Ti2CuH2 (I4/mmm)

The starting structure is a calculated one from the Open Quantum Materials Database.

Method
r2SCAN: meta-GGA DFT (our DFT code), gave the structure
HSE06: hybrid DFT (our DFT code), relaxed for itself
PBEsol: plane-wave DFT (our DFT code), relaxed for itself
RPA@r2SCAN: random-phase approximation (VASP), at the r2SCAN geometry

Computing times, on virtual CPUs of a shared AMD EPYC server
Method | k-points | One run
r2SCAN (our DFT code) | 13×13×13 | 39 s on 1 CPU
r2SCAN (GPAW) | 13×13×13 | not given
PBEsol (our DFT code) | 13×13×13 | 19 s on 1 CPU
MS0 (VASP) | 13×13×13 | not given
r2SCAN+rVV10 (our DFT code) | 13×13×13 | 24 s on 1 CPU
HSE06 (our DFT code) | 11×11×11 | 33 s on 6 CPUs
HISS (our DFT code) | 11×11×11 | 37 s on 6 CPUs
RPA@r2SCAN (VASP) | n/a | not given
One run is the wall time to compute the 5-atom cell from scratch, at fixed geometry with those k-points, plus any analysis of its bands, orbitals and charges, which differs between methods. The RPA's time for a cell covers about twenty starts of its program, on the primitive cell and several k-meshes, which count as one run.

The RPA's numerical error is about 5 meV per atom in a crystal with a clear gap and 15 in one without, or at times three times that, so it doesn't resolve smaller differences. HSE06 tends to make a metal's bands too wide and its moments too large, so a GGA is often nearer to measurement. The density of states is a broadened average over interpolated bands, and can be 20% or more from the value at the Fermi level itself.

Structure
Tetragonal, I4/mmm (No. 139), with a = 3.134 Å, c = 10.160 Å
H 4d (0, 1/2, 1/4)
Ti 4e (0, 0, 0.3556)
Cu 2a (0, 0, 0)

Properties
Property | r2SCAN | HSE06 | PBEsol | RPA@r2SCAN
Formation energy (eV/atom) | −0.335 | −0.317 | −0.362 | −0.276
Volume per atom (Å³) | 9.98 | 9.94 | 9.80 | n/a
Bulk modulus (GPa) | n/a | 149 | 149 | n/a
Density of states at E_F (states/eV per atom) | 0.60 | 0.31 | 0.67 | n/a
Shear modulus (GPa) | n/a | 21 | 27 | n/a
Highest phonon at Γ (cm⁻¹) | 1352 | 1379 | 1329 | n/a

It has no band gap in r2SCAN, and the states at the Fermi level are mainly Ti d. It has none in HSE06 or HISS either.

Stability
At 0 K, r2SCAN finds no imaginary vibration at the zone centre, though the hybrid HISS in our DFT code finds it unstable against strain.